Monoclinic LiScN2I2 from first principles

LiScN2I2 was modelled from LiScN2Cl2 (P21/c; itself made from MgO2 by substitution) by replacing Cl by I.

Method
PBEsol: plane-wave DFT (Quantum ESPRESSO), gave the structure
PET-MAD-S 1.6: machine-learned potential, relaxed for itself

Computing times, on virtual CPUs of a shared server
Method | k-points | One run
PBEsol (Quantum ESPRESSO) | 6×5×5 | 2.6 min on 8 CPUs
LAK (VASP) | 6×5×5 | not given
PET-MAD-S 1.6 | n/a | under 1 s on 1 CPU
One run is the wall time to compute the 12-atom cell from scratch, at fixed geometry with those k-points, plus any analysis of its bands, orbitals and charges, which differs between methods.

The cell's proportions changed by 23% as it relaxed. A machine-learned potential finds that this structure, once disturbed, distorts and gains at least 54 meV per atom. The density of states is a broadened average over interpolated bands, and can be 20% or more from the value at the Fermi level itself. The formation energy's elemental references include the I2 molecule.

Structure
The crystal is monoclinic (P21/c). Its primitive cell in fractional coordinates:
a, b, c = 5.19, 7.802, 8.02 Å; α, β, γ = 90°, 92.35°, 90°
Li 0.5 0.5 0
Li 0.5 0 0.5
N 0.3877 0.0117 0.9992
N 0.6123 0.5117 0.5008
N 0.3877 0.4883 0.4992
N 0.6123 0.9883 0.0008
I 0.0985 0.8333 0.3299
I 0.9015 0.3333 0.1701
I 0.0985 0.6667 0.8299
I 0.9015 0.1667 0.6701
Sc 0 0.5 0.5
Sc 0 0 0

Stability
At 0 K, PET-MAD-S 1.6 finds it unstable, with imaginary vibration at the zone centre (down to 114i cm⁻¹).

Properties
Formation energy (eV/atom): PBEsol gives −0.875, PET-MAD-S 1.6 gives −0.943
Volume per atom (Å³): PBEsol gives 27.04, PET-MAD-S 1.6 gives 28.39
Bulk modulus (GPa): PET-MAD-S 1.6 gives 34
Density of states within 0.4 eV of E_F (states/eV per atom): PBEsol gives 0.34

It has no band gap in PBEsol, and the states at the Fermi level are mainly N p and Sc d.